Relaxed structures: Mg2Zn2STe3

One point defect at a time was put into Mg2Zn2STe3: Mg vacancy (next to 4 Te); Zn vacancy (site 2 of 2); Te vacancy (site 2 of 3). The perfect cell has 32 atoms. Its lattice was held, and the atoms relaxed.

Mg2Zn2STe3 (Pm), relaxed in r2SCAN:
{"group": "Pm", "cell": {"a": 7.016, "b": 4.312, "c": 7.52, "beta": 90.38}, "sites": [["Mg", "1a", 0.0071, 0, 0.1683], ["Mg", "1a", 0.5191, 0, 0.8014], ["S", "1b", 0.629, 0.5, 0.6592], ["Te", "1a", 0.1143, 0, 0.8176], ["Te", "1a", 0.6136, 0, 0.1743], ["Te", "1b", 0.1365, 0.5, 0.3545], ["Zn", "1b", 0.514, 0.5, 0.3604], ["Zn", "1b", 0.9665, 0.5, 0.6643]]}

Mg2Zn2STe3 (Pm), relaxed in PBEsol:
{"group": "Pm", "cell": {"a": 6.961, "b": 4.288, "c": 7.486, "beta": 90.43}, "sites": [["Mg", "1a", 0.0077, 0, 0.1679], ["Mg", "1a", 0.5199, 0, 0.8012], ["S", "1b", 0.6293, 0.5, 0.6581], ["Te", "1a", 0.1135, 0, 0.8163], ["Te", "1a", 0.6115, 0, 0.1749], ["Te", "1b", 0.1374, 0.5, 0.3564], ["Zn", "1b", 0.5148, 0.5, 0.3608], ["Zn", "1b", 0.9659, 0.5, 0.6644]]}

A neutral Mg vacancy (next to 4 Te) in Mg2Zn2STe3 (Pm), 32-atom cell, spin-polarized, relaxed in r2SCAN:
31
Lattice="-6.9916 0 -7.496 7.0412 0 -7.543 -7.0164 -8.6236 0.0235" pbc="T T T"
Te -2.686 -4.289 -13.691
Mg 0.136 0 -13.738
Te -5.994 -6.395 -12.36
Zn -3.328 -6.498 -12.312
Zn -3.445 -2.104 -12.304
S -9.595 -6.466 -10.057
S -2.563 -6.487 -10.056
S -2.579 -2.158 -10.081
Zn -7.213 -6.516 -10.004
Zn -0.196 -2.108 -10.027
Mg -3.332 -4.317 -9.001
Mg 3.582 0 -9.007
Te -6.192 -4.29 -8.921
Te 0.825 -4.334 -8.945
Mg -3.265 0 -8.946
Te 0.724 0 -8.757
Mg 0.068 -4.178 -6.271
Mg -6.949 -4.445 -6.247
Te -2.711 -4.335 -6.171
Te -2.56 0 -6.161
Te 4.369 0 -6.229
Te 0.899 -1.833 -4.962
Te -6.118 -6.79 -4.938
Zn -3.47 -6.519 -4.785
Te -6.019 -2.228 -4.84
Zn -3.353 -2.126 -4.793
Zn -7.223 -6.53 -2.551
Zn -0.206 -2.094 -2.575
S -2.588 -2.136 -2.537
Mg -3.357 -4.307 -1.482
Te 0.864 0 -1.334

A neutral Mg vacancy (next to 4 Te) in Mg2Zn2STe3 (Pm), 32-atom cell, spin-polarized, relaxed in PBEsol (doubtful):
31
Lattice="-6.9335 0 -7.4597 6.9889 0 -7.5122 -6.9612 -8.5751 0.0263" pbc="T T T"
Mg 0.155 0 -13.682
Te -2.69 -4.27 -13.615
Zn -3.307 -6.501 -12.266
Te -5.949 -6.351 -12.277
Zn -3.425 -2.085 -12.237
S -2.534 -6.451 -10.028
S -9.515 -6.441 -10.012
S -2.554 -2.135 -10.038
Zn -0.192 -2.073 -9.97
Zn -7.153 -6.502 -9.943
Mg -3.287 -4.292 -8.963
Mg 3.552 0 -8.985
Te -6.149 -4.261 -8.899
Te 0.813 -4.315 -8.925
Mg -3.212 0 -8.844
Te 0.718 0 -8.645
Mg -6.899 -4.428 -6.219
Mg 0.063 -4.147 -6.245
Te 4.332 0 -6.204
Te -2.718 -4.305 -6.129
Te -2.427 0 -6.099
Te 0.886 -1.758 -4.973
Te -6.075 -6.817 -4.947
Zn -3.453 -6.49 -4.751
Te -5.977 -2.224 -4.791
Zn -3.335 -2.074 -4.78
Zn -7.166 -6.497 -2.573
Zn -0.205 -2.078 -2.599
S -2.562 -2.124 -2.542
Mg -3.315 -4.283 -1.477
Te 0.856 0 -1.35

A neutral Zn vacancy (site 2 of 2) in Mg2Zn2STe3 (Pm), 32-atom cell, spin-polarized, relaxed in r2SCAN:
31
Lattice="-6.9916 0 -7.496 7.0412 0 -7.543 -7.0164 -8.6236 0.0235" pbc="T T T"
Te -2.755 -4.338 -13.752
Mg -6.892 -8.513 -13.742
Te -5.667 -6.468 -12.347
Zn -3.396 -2.192 -12.313
S -9.548 -6.468 -10.086
Zn -7.168 -6.468 -10.133
S -2.582 -2.188 -10.084
Zn -0.22 -2.171 -10.054
S -2.541 -6.468 -9.887
Mg -3.326 -8.572 -8.988
Mg -3.326 -4.363 -8.988
Mg -3.314 -0.016 -9.036
Te -6.21 -8.622 -8.89
Te -6.21 -4.314 -8.89
Te 0.863 -4.298 -8.903
Te -9.796 -8.597 -6.209
Mg -7.033 -8.586 -6.237
Mg 0.1 -4.422 -6.246
Mg -7.033 -4.35 -6.237
Te -2.678 -4.294 -6.166
Te 4.338 -0.018 -6.19
Te 0.939 -2.163 -4.89
Te -6.077 -2.149 -4.867
Te -6.072 -6.468 -4.786
Zn -3.431 -6.468 -4.79
Zn -3.421 -2.12 -4.793
S -2.606 -2.124 -2.565
Zn -0.245 -2.14 -2.534
Zn -7.315 -6.468 -2.408
Mg -3.339 -4.296 -1.516
Te 0.838 -0.014 -1.383

A neutral Zn vacancy (site 2 of 2) in Mg2Zn2STe3 (Pm), 32-atom cell, spin-polarized, relaxed in PBEsol:
31
Lattice="-6.9335 0 -7.4597 6.9889 0 -7.5122 -6.9612 -8.5751 0.0263" pbc="T T T"
Mg -6.821 -8.426 -13.661
Te -2.782 -4.382 -13.659
Zn -3.337 -2.198 -12.28
Te -5.515 -6.431 -12.226
Zn -7.124 -6.431 -10.11
S -2.554 -2.179 -10.055
S -9.47 -6.431 -10.05
Zn -0.215 -2.162 -10.014
S -2.533 -6.431 -9.899
Mg -3.256 -0.021 -8.975
Te -6.17 -8.569 -8.856
Mg -3.286 -8.525 -8.947
Te -6.17 -4.294 -8.856
Mg -3.286 -4.338 -8.947
Te 0.857 -4.279 -8.864
Mg -7.018 -8.545 -6.208
Mg 0.112 -4.437 -6.202
Mg -7.018 -4.318 -6.208
Te 4.3 -0.014 -6.163
Te -9.77 -8.481 -6.147
Te -2.661 -4.274 -6.137
Te 0.948 -2.158 -4.861
Te -6.027 -6.431 -4.754
Zn -3.405 -6.431 -4.773
Te -6.013 -2.13 -4.835
Zn -3.365 -2.09 -4.794
S -2.582 -2.108 -2.569
Zn -0.243 -2.126 -2.528
Zn -7.263 -6.431 -2.402
Mg -3.284 -4.266 -1.489
Te 0.829 -0.008 -1.378

A neutral Te vacancy (site 2 of 3) in Mg2Zn2STe3 (Pm), 32-atom cell, relaxed in r2SCAN:
31
Lattice="-6.9916 0 -7.496 7.0412 0 -7.543 -7.0164 -8.6236 0.0235" pbc="T T T"
Te -2.648 -4.569 -13.732
Mg 0.099 0 -13.706
Zn -3.4 -2.357 -12.464
Te -5.825 -6.536 -12.318
S -9.566 -6.383 -10.201
S -2.55 -2.241 -10.224
Zn -0.158 -2.122 -10.069
S -2.55 -6.569 -9.974
Zn -7.174 -6.501 -10.045
Mg -3.506 0 -9.886
Mg -3.321 -4.345 -9.001
Te 0.842 -4.293 -8.873
Mg 3.553 0 -8.853
Te -6.175 -4.33 -8.849
Te 0.574 0 -8.654
Mg 0.088 -4.388 -6.21
Mg -6.928 -4.235 -6.187
Te -2.673 -4.054 -6.213
Te 4.322 0 -6.143
Mg -0.471 0 -5.997
Zn -3.425 -6.267 -4.944
Te 0.898 -2.129 -4.864
Te -6.119 -6.495 -4.84
Te -5.85 -2.088 -4.798
Zn -10.184 -7.26 -4.702
Zn -3.168 -1.364 -4.726
S -2.574 -2.054 -2.455
Zn -0.204 -2.143 -2.452
Zn -7.22 -6.48 -2.429
Mg -3.346 -4.278 -1.482
Te 0.917 0 -1.313

A neutral Te vacancy (site 2 of 3) in Mg2Zn2STe3 (Pm), 32-atom cell, relaxed in PBEsol:
31
Lattice="-6.9335 0 -7.4597 6.9889 0 -7.5122 -6.9612 -8.5751 0.0263" pbc="T T T"
Te -2.623 -4.59 -13.659
Mg 0.119 0 -13.632
Zn -3.356 -2.382 -12.408
Te -5.741 -6.5 -12.232
S -9.476 -6.344 -10.173
S -2.515 -2.231 -10.199
Mg -3.567 0 -10.088
Zn -7.113 -6.485 -9.987
Zn -0.152 -2.09 -10.013
S -2.525 -6.531 -9.928
Mg -3.287 -4.308 -8.965
Te -6.132 -4.312 -8.807
Te 0.829 -4.264 -8.834
Mg 3.509 0 -8.811
Te 0.563 0 -8.582
Mg 0.115 -4.358 -6.165
Te -2.651 -3.985 -6.173
Mg -6.847 -4.217 -6.139
Te 4.284 0 -6.091
Mg -0.572 0 -5.944
Zn -3.384 -6.193 -4.922
Te -6.056 -6.487 -4.797
Te 0.905 -2.088 -4.823
Zn -10.073 -7.191 -4.678
Te -5.769 -2.075 -4.746
Zn -3.112 -1.384 -4.705
Zn -7.165 -6.448 -2.4
Zn -0.204 -2.127 -2.427
S -2.552 -2.044 -2.442
Mg -3.315 -4.267 -1.479
Te 0.906 0 -1.309
